Relaxed structures: YNi2Ge2

In YNi2Ge2, every Ni atom was replaced by Co or Cu. Each began in the structure of YNi2Ge2, and the atoms and the lattice relaxed within its symmetry.

YNi2Ge2 (I4/mmm), relaxed in AM05 (VASP):
{"group": "I4/mmm", "cell": {"a": 4.014, "c": 9.713}, "sites": [["Ge", "4e", 0, 0, 0.3711], ["Ni", "4d", 0, 0.5, 0.25], ["Y", "2a", 0, 0, 0]]}

YNi2Ge2 (I4/mmm), relaxed in LAK (VASP):
{"group": "I4/mmm", "cell": {"a": 4.082, "c": 9.915}, "sites": [["Ge", "4e", 0, 0, 0.3717], ["Ni", "4d", 0, 0.5, 0.25], ["Y", "2a", 0, 0, 0]]}

YCo2Ge2 (I4/mmm), relaxed in AM05 (VASP):
{"group": "I4/mmm", "cell": {"a": 3.903, "c": 10.031}, "sites": [["Co", "4d", 0, 0.5, 0.25], ["Ge", "4e", 0, 0, 0.372], ["Y", "2a", 0, 0, 0]]}

YCu2Ge2 (I4/mmm), relaxed in r2SCAN (our DFT code):
{"group": "I4/mmm", "cell": {"a": 4.033, "c": 10.254}, "sites": [["Cu", "4d", 0, 0.5, 0.25], ["Ge", "4e", 0, 0, 0.3805], ["Y", "2a", 0, 0, 0]]}

YCu2Ge2 (I4/mmm), relaxed in AM05 (VASP):
{"group": "I4/mmm", "cell": {"a": 4.003, "c": 10.221}, "sites": [["Cu", "4d", 0, 0.5, 0.25], ["Ge", "4e", 0, 0, 0.3803], ["Y", "2a", 0, 0, 0]]}

YCu2Ge2 (I4/mmm), relaxed in LAK (VASP):
{"group": "I4/mmm", "cell": {"a": 4.078, "c": 10.428}, "sites": [["Cu", "4d", 0, 0.5, 0.25], ["Ge", "4e", 0, 0, 0.3814], ["Y", "2a", 0, 0, 0]]}
